Tetragonal NiPdAgSn from first principles

This crystal was derived from Ni2AgSn (Fm-3m; itself made from Ni2CuSn by substitution) by making a 2 + 2 superlattice of Ni and Pd (001) planes.

The geometry is from PBEsol (VASP, 450 eV cutoff) under symmetry constraints. Values from the machine-learned potential SevenNet-l3i5 follow a separate relaxation.

Computing times, on virtual CPUs of a shared server
Method | k-points | One run
PBEsol (VASP) | 8×8×3 | 2.6 min on 8 CPUs
SevenNet-l3i5 | n/a | under 1 s on 1 CPU
One run is the wall time to compute the 16-atom cell from scratch, at fixed geometry with those k-points, plus any analysis of its bands, orbitals and charges, which differs between methods.

The density of states is a broadened average over interpolated bands, and can be 20% or more from the value at the Fermi level itself. The properties listed below are for a state with no moment on Ni.

Tetragonal, P4/mmm (No. 123), with a = 4.334 Å, c = 12.953 Å
Pd 4i (0, 1/2, 0.1342)
Ni 4i (0, 1/2, 0.3845)
Ag 2g (0, 0, 0.2680), 1c (1/2, 1/2, 0), 1d (1/2, 1/2, 1/2)
Sn 2h (1/2, 1/2, 0.2668), 1a (0, 0, 0), 1b (0, 0, 1/2)

Method | Formation energy (eV/atom) | Volume per atom (Å³) | Bulk modulus (GPa) | Density of states within 0.4 eV of E_F (states/eV per atom)
PBEsol | −0.255 | 15.21 | n/a | 0.49
SevenNet-l3i5 | −0.238 | 16.07 | 130 | n/a

It has no band gap in PBEsol, and the states at the Fermi level are mainly Ni d and Pd d.

At 0 K, SevenNet-l3i5 finds no imaginary vibration in a supercell of 64 atoms.